Crystal record: PbHfH6 (C2/m)

This crystal was built from SrHfH6 (C2/m; itself made from LaH3 by substitution) by replacing Sr by Pb.

Method
The geometry is from LDA (GPAW, 550 eV cutoff) under symmetry constraints. Values from the machine-learned potential PET-MAD-S 1.6 follow a separate relaxation.

Computing times, on virtual CPUs of a shared server
Method | k-points | One run
LDA (GPAW) | 14×14×7 | 2.6 min on 4 CPUs
PET-MAD-S 1.6 | n/a | under 1 s on 1 CPU
One run is the wall time to compute the 8-atom cell from scratch, at fixed geometry with those k-points, plus any analysis of its bands, orbitals and charges, which differs between methods.

A machine-learned potential finds that this structure, once disturbed, distorts and gains at least 48 meV per atom. The density of states is a broadened average over interpolated bands, and can be 20% or more from the value at the Fermi level itself.

Structure
The crystal is monoclinic (C2/m). Its primitive cell in extended XYZ format, in Å:
8
Lattice="3.4487 -1.5957 -0.1799 3.4487 1.5957 -0.1799 -3.4451 0 6.1544" pbc="T T T"
H 3.801 0 3.354
H 1.233 0 4.884
H -1.209 0 4.218
H 2.22 0 0.91
H -0.348 0 2.441
H 4.662 0 1.576
Pb 0 0 0
Hf 1.726 0 2.897

Stability
At 0 K, PET-MAD-S 1.6 finds it unstable against strain.

Properties
Formation energy (eV/atom): LDA gives −0.068, PET-MAD-S 1.6 gives 0.088
Volume per atom (Å³): LDA gives 8.22, PET-MAD-S 1.6 gives 8.84
Density of states at E_F (states/eV per atom): LDA gives 0.10

It has no band gap in LDA, and the states at the Fermi level are mainly Hf d, H s and Pb p.